Relaxed structures: SnSSe

One point defect at a time was put into SnSSe: S vacancy (site 2 of 4); S vacancy (site 4 of 4); Se vacancy (site 1 of 4). The perfect cell has 36 atoms. Its lattice was held, and the atoms relaxed.

SnSSe (P3m1), relaxed in PBE+D3(BJ) (Quantum ESPRESSO):
{"group": "P3m1", "cell": {"a": 3.75, "c": 23.725}, "sites": [["S", "1b", "1/3", "2/3", 0.0009], ["S", "1b", "1/3", "2/3", 0.4989], ["S", "1b", "1/3", "2/3", 0.7499], ["S", "1c", "2/3", "1/3", 0.3764], ["Se", "1a", 0, 0, 0.121], ["Se", "1a", 0, 0, 0.6202], ["Se", "1b", "1/3", "2/3", 0.2577], ["Se", "1c", "2/3", "1/3", 0.8712], ["Sn", "1a", 0, 0, 0.4374], ["Sn", "1a", 0, 0, 0.9391], ["Sn", "1c", "2/3", "1/3", 0.1891], ["Sn", "1c", "2/3", "1/3", 0.6881]]}

A neutral S vacancy (site 2 of 4) in SnSSe (P3m1), 36-atom cell, relaxed in PBE+D3(BJ) (Quantum ESPRESSO):
35
Lattice="0 6.4955 0 -5.6252 -3.2477 0 0 0 23.7249" pbc="T T T"
S -1.878 -1.074 0.031
S -3.747 2.174 0.031
S 0 2.21 0.017
Sn -3.753 0.022 1.503
Sn 0 0.032 1.469
Sn -1.872 3.27 1.503
Se -3.775 -2.139 3.101
Se -1.85 1.108 3.101
Se 0 4.363 3.128
S -2.304 -0.754 5.867
S -3.321 2.494 5.867
Sn 0 4.297 6.764
Sn -2.113 1.105 7.599
Sn -3.512 4.352 7.599
Se 0 6.381 8.639
Se -3.944 0.038 9.06
Se -1.681 3.286 9.06
S -3.759 2.102 11.867
S 0 2.079 11.874
S -1.866 5.35 11.867
Sn -3.749 -0.068 13.32
Sn -1.876 3.18 13.32
Sn 0 6.423 13.342
S -1.883 1.02 14.779
S -3.742 4.268 14.779
S 0 4.253 14.78
Se -3.752 2.137 17.626
Se 0 2.138 17.627
Se -1.873 5.385 17.626
Sn -1.875 1.056 19.251
Sn -3.75 4.304 19.251
Sn 0 4.305 19.254
Se -3.748 -0.024 20.871
Se -1.877 3.224 20.871
Se 0 6.473 20.874

A neutral S vacancy (site 4 of 4) in SnSSe (P3m1), 36-atom cell, relaxed in PBE+D3(BJ) (Quantum ESPRESSO):
35
Lattice="0 6.4955 0 -5.6252 -3.2477 0 0 0 23.7249" pbc="T T T"
S -1.916 -1.092 0.009
S -3.788 2.151 0.009
S -0.04 2.153 0.01
Sn -3.788 -0.011 1.476
Sn -0.038 -0.012 1.474
Sn -1.914 3.236 1.474
Se -3.786 -2.177 3.087
Se -1.911 1.073 3.091
Se -0.038 4.321 3.087
S -5.6 -1.057 5.975
S -1.878 -1.076 5.99
S -3.756 2.176 5.99
Sn -1.86 1.102 7.427
Sn -3.745 -2.148 7.459
Sn -5.617 1.095 7.459
Se -3.735 0.019 9.084
Se -0.001 0.039 9.058
Se -1.851 3.243 9.058
S -3.681 2.692 11.82
S -1.394 5.225 11.82
Sn -3.747 0.012 12.73
Sn -5.494 3.048 13.553
Sn -1.992 3.477 13.553
S -1.89 1.084 14.42
S -3.837 -2.04 14.865
S -5.57 0.96 14.865
Se -1.957 -1.097 17.626
Se -3.812 2.118 17.626
Se -0.106 2.114 17.634
Sn -3.83 -2.201 19.238
Sn -0.08 4.295 19.238
Sn -1.959 1.045 19.288
Se -3.845 -0.044 20.875
Se -1.954 3.232 20.872
Se -0.063 6.451 20.872

A neutral Se vacancy (site 1 of 4) in SnSSe (P3m1), 36-atom cell, relaxed in PBE+D3(BJ) (Quantum ESPRESSO):
35
Lattice="0 6.4955 0 -5.6252 -3.2477 0 0 0 23.7249" pbc="T T T"
Sn -3.674 -0.042 1.417
Sn -5.552 3.202 1.427
Sn -1.803 3.198 1.417
Se -5.538 1.032 3.03
Se -1.807 1.04 3.035
Se -3.665 4.275 3.03
S -5.451 -1.269 5.829
S -1.629 5.35 5.829
S -3.531 2.036 6.204
Sn -5.553 0.811 7.175
Sn -3.482 4.399 7.175
Sn -1.635 0.941 7.908
Se -4 -0.212 9.055
Se -1.819 3.566 9.055
S -2.02 -0.973 11.897
S -0.17 2.231 11.897
S -3.923 2.262 11.874
Sn -3.902 0.092 13.339
Sn -2.033 3.329 13.339
Sn -0.156 0.087 13.376
S -3.886 -2.079 14.797
S -2.04 1.175 14.809
S -0.145 4.4 14.797
Se -1.934 -1.051 17.601
Se -3.811 2.197 17.603
Se -0.06 2.196 17.601
Sn -3.806 -2.136 19.228
Sn -1.93 1.111 19.228
Sn -0.056 4.36 19.228
Se -3.799 0.024 20.844
Se -0.05 0.026 20.845
Se -1.923 3.273 20.844
S -5.555 -1.128 23.682
S -3.683 2.123 23.674
S -1.803 5.37 23.682
